Relaxed structures: HfZrTi2Si4

In HfZrTi2Si4, one Si atom in 16 (next to 1 Hf, 2 Si, 4 Ti and 2 Zr) was replaced by Ga, Ge or In. All runs used one cell of 32 atoms, in which the atoms and the lattice relaxed.

HfZrTi2Si4 (P-1), relaxed in r2SCAN:
{"group": "P-1", "cell": {"a": 5.146, "b": 6.76, "c": 7.404, "alpha": 90.0, "beta": 90.0, "gamma": 88.93}, "sites": [["Hf", "2i", 0.3707, 0.6777, 0.1246], ["Si", "2i", 0.1352, 0.4512, 0.374], ["Si", "2i", 0.1376, 0.4499, 0.8759], ["Si", "2i", 0.3506, 0.9639, 0.3744], ["Si", "2i", 0.3518, 0.9643, 0.8756], ["Ti", "2i", 0.125, 0.1759, 0.1244], ["Ti", "2i", 0.1266, 0.1764, 0.6256], ["Zr", "2i", 0.3717, 0.6775, 0.6254]]}

HfZrTi2Si4 (P-1), relaxed in PBEsol:
{"group": "P-1", "cell": {"a": 5.12, "b": 6.706, "c": 7.373, "alpha": 90.0, "beta": 90.0, "gamma": 88.88}, "sites": [["Hf", "2i", 0.3698, 0.6775, 0.1246], ["Si", "2i", 0.1368, 0.4505, 0.3742], ["Si", "2i", 0.1387, 0.4495, 0.8758], ["Si", "2i", 0.3489, 0.9642, 0.3745], ["Si", "2i", 0.3501, 0.9645, 0.8755], ["Ti", "2i", 0.125, 0.1761, 0.1244], ["Ti", "2i", 0.1265, 0.1766, 0.6256], ["Zr", "2i", 0.3707, 0.6774, 0.6253]]}

Ga substituting for Si (next to 1 Hf, 2 Si, 4 Ti and 2 Zr) in HfZrTi2Si4 (P-1), 1 in 16, relaxed in r2SCAN:
32
Lattice="-6.6711 -5.1626 -0.0004 6.8817 -5.1453 0.0002 -0.105 5.1541 7.4155" pbc="T T T"
Si -0.092 -6.968 0.929
Si -3.603 -5.866 0.937
Si 3.168 -5.853 0.934
Ti -1.106 -4.507 0.927
Hf 2.249 -3.239 0.923
Si -0.204 -1.814 0.93
Ti 5.651 -4.517 0.97
Hf -4.508 -3.241 0.954
Ti 1.312 -5.795 2.781
Si -2.963 -4.445 2.772
Si 3.813 -4.436 2.776
Si -6.47 -3.346 2.778
Si 0.307 -3.337 2.774
Hf -2.144 -1.911 2.777
Hf 4.633 -1.902 2.778
Ti 1.206 -0.641 2.772
Ti -1.129 -4.517 4.591
Zr -4.526 -3.243 4.638
Zr 2.268 -3.228 4.608
Si -0.201 -1.808 4.631
Si 6.57 -1.799 4.631
Si -3.7 -0.7 4.625
Si 3.071 -0.687 4.628
Ti -1.215 0.655 4.634
Ga 0.311 -3.395 6.492
Zr -2.158 -1.901 6.491
Zr 4.629 -1.907 6.492
Ti -5.535 -0.711 6.493
Ti 1.216 -0.62 6.493
Si -3.089 0.701 6.496
Si 3.725 0.712 6.496
Si 0.2 1.808 6.493

Ga substituting for Si (next to 1 Hf, 2 Si, 4 Ti and 2 Zr) in HfZrTi2Si4 (P-1), 1 in 16, relaxed in PBEsol:
32
Lattice="-6.6172 -5.1333 -0.0004 6.8305 -5.1219 0.0001 -0.1064 5.1278 7.3799" pbc="T T T"
Si -0.087 -6.924 0.923
Si -3.576 -5.84 0.931
Si 3.143 -5.83 0.928
Ti -1.097 -4.484 0.923
Hf -4.471 -3.227 0.948
Hf 2.234 -3.228 0.919
Si -0.2 -1.796 0.925
Ti 5.609 -4.496 0.964
Ti 1.306 -5.766 2.767
Si -2.935 -4.416 2.76
Si 3.788 -4.41 2.764
Si -6.419 -3.334 2.765
Si 0.304 -3.328 2.762
Hf -2.127 -1.896 2.765
Hf 4.597 -1.891 2.765
Ti 1.199 -0.638 2.759
Ti -1.119 -4.494 4.57
Zr -4.489 -3.229 4.615
Zr 2.252 -3.218 4.587
Si -0.196 -1.791 4.611
Si 6.522 -1.784 4.609
Si -3.677 -0.703 4.604
Si 3.043 -0.693 4.607
Ti -1.207 0.651 4.611
Ga 0.307 -3.383 6.46
Zr -2.14 -1.885 6.459
Zr 4.593 -1.895 6.46
Ti -5.492 -0.703 6.461
Ti 1.207 -0.618 6.462
Si -3.059 0.706 6.463
Si 3.702 0.714 6.463
Si 0.195 1.792 6.461

Ge substituting for Si (next to 1 Hf, 2 Si, 4 Ti and 2 Zr) in HfZrTi2Si4 (P-1), 1 in 16, relaxed in r2SCAN:
32
Lattice="-6.6656 -5.1623 0.0001 6.8717 -5.1395 0.0004 -0.1029 5.1506 7.4186" pbc="T T T"
Si -0.105 -6.938 0.95
Si -3.599 -5.865 0.934
Si 3.16 -5.851 0.936
Ti -1.106 -4.501 0.931
Hf -4.507 -3.244 0.948
Hf 2.246 -3.237 0.929
Si -0.207 -1.809 0.931
Ti 5.647 -4.505 0.957
Ti 1.31 -5.791 2.784
Si -2.96 -4.449 2.774
Si 3.808 -4.437 2.777
Si -6.461 -3.347 2.778
Si 0.308 -3.335 2.777
Hf -2.146 -1.914 2.776
Hf 4.623 -1.903 2.781
Ti 1.207 -0.64 2.77
Ti -1.124 -4.508 4.608
Zr -4.521 -3.244 4.636
Zr 2.261 -3.228 4.618
Si -0.211 -1.78 4.614
Si 6.558 -1.792 4.633
Si -3.695 -0.703 4.63
Si 3.065 -0.689 4.628
Ti -1.212 0.658 4.633
Ge 0.322 -3.399 6.497
Zr -2.144 -1.916 6.494
Zr 4.622 -1.907 6.495
Ti -5.535 -0.706 6.496
Ti 1.21 -0.638 6.496
Si -3.07 0.692 6.499
Si 3.7 0.701 6.499
Si 0.207 1.805 6.496

Ge substituting for Si (next to 1 Hf, 2 Si, 4 Ti and 2 Zr) in HfZrTi2Si4 (P-1), 1 in 16, relaxed in PBEsol:
32
Lattice="-6.608 -5.1313 0 6.8181 -5.116 0.0003 -0.1049 5.1234 7.3881" pbc="T T T"
Si -0.099 -6.893 0.944
Si -3.569 -5.838 0.929
Si 3.135 -5.828 0.93
Ti -1.095 -4.476 0.928
Hf -4.468 -3.229 0.942
Hf 2.231 -3.226 0.924
Si -0.203 -1.791 0.926
Ti 5.604 -4.484 0.952
Ti 1.304 -5.761 2.773
Si -2.931 -4.418 2.764
Si 3.781 -4.41 2.767
Si -6.407 -3.334 2.767
Si 0.306 -3.326 2.766
Hf -2.128 -1.898 2.766
Hf 4.585 -1.891 2.77
Ti 1.199 -0.637 2.759
Ti -1.111 -4.483 4.59
Zr -4.482 -3.229 4.617
Zr 2.243 -3.218 4.6
Si -0.206 -1.763 4.597
Si 6.508 -1.778 4.615
Si -3.669 -0.705 4.612
Si 3.036 -0.695 4.611
Ti -1.204 0.655 4.613
Ge 0.317 -3.387 6.469
Zr -2.125 -1.899 6.467
Zr 4.584 -1.893 6.468
Ti -5.49 -0.696 6.469
Ti 1.201 -0.637 6.469
Si -3.041 0.698 6.47
Si 3.674 0.704 6.47
Si 0.202 1.787 6.468

In substituting for Si (next to 1 Hf, 2 Si, 4 Ti and 2 Zr) in HfZrTi2Si4 (P-1), 1 in 16, relaxed in r2SCAN:
32
Lattice="-6.6964 -5.1798 -0.0008 6.9092 -5.1644 0.0001 -0.1059 5.1727 7.4706" pbc="T T T"
Si -3.604 -5.883 0.949
Si 3.178 -5.863 0.937
Ti -1.125 -4.505 0.931
Hf 2.259 -3.252 0.921
Si -0.206 -1.822 0.934
Si -0.098 -6.945 0.976
Hf -4.484 -3.237 1.015
Ti 5.63 -4.56 1.051
Ti 1.326 -5.811 2.813
Si -2.984 -4.464 2.792
Si 3.818 -4.456 2.798
Si -6.494 -3.353 2.807
Si 0.308 -3.345 2.784
Hf -2.157 -1.919 2.79
Hf 4.647 -1.911 2.806
Ti 1.219 -0.64 2.78
Ti -1.174 -4.558 4.549
Zr 2.315 -3.226 4.59
Si -0.208 -1.767 4.626
Zr -4.542 -3.256 4.68
Si 6.595 -1.808 4.669
Si -3.703 -0.699 4.654
Si 3.08 -0.681 4.666
Ti -1.234 0.674 4.671
In 0.316 -3.483 6.54
Zr -2.174 -1.883 6.539
Zr 4.645 -1.913 6.54
Ti -5.495 -0.815 6.54
Ti 1.222 -0.6 6.542
Si -3.119 0.711 6.544
Si 3.759 0.722 6.544
Si 0.194 1.803 6.541

In substituting for Si (next to 1 Hf, 2 Si, 4 Ti and 2 Zr) in HfZrTi2Si4 (P-1), 1 in 16, relaxed in PBEsol:
32
Lattice="-6.6408 -5.1505 -0.0007 6.856 -5.1403 0.0001 -0.1071 5.1459 7.4339" pbc="T T T"
Si -3.576 -5.857 0.943
Si 3.153 -5.84 0.93
Ti -1.116 -4.482 0.928
Hf 2.244 -3.24 0.916
Si -0.202 -1.805 0.929
Si -0.093 -6.901 0.968
Ti 5.59 -4.54 1.045
Hf -4.448 -3.223 1.008
Ti 1.319 -5.782 2.799
Si -2.956 -4.436 2.78
Si 3.791 -4.43 2.786
Si -6.442 -3.341 2.793
Si 0.306 -3.336 2.772
Hf -2.141 -1.905 2.777
Hf 4.609 -1.9 2.792
Ti 1.211 -0.637 2.767
Ti -1.16 -4.536 4.529
Zr 2.297 -3.215 4.569
Si -0.203 -1.751 4.606
Si 6.545 -1.794 4.646
Si -3.679 -0.702 4.632
Si 3.051 -0.687 4.645
Ti -1.225 0.67 4.646
Zr -4.504 -3.242 4.657
In 0.311 -3.466 6.507
Zr -2.156 -1.867 6.506
Zr 4.608 -1.9 6.508
Ti -5.454 -0.805 6.508
Ti 1.212 -0.599 6.509
Si -3.089 0.717 6.51
Si 3.736 0.725 6.51
Si 0.19 1.788 6.508
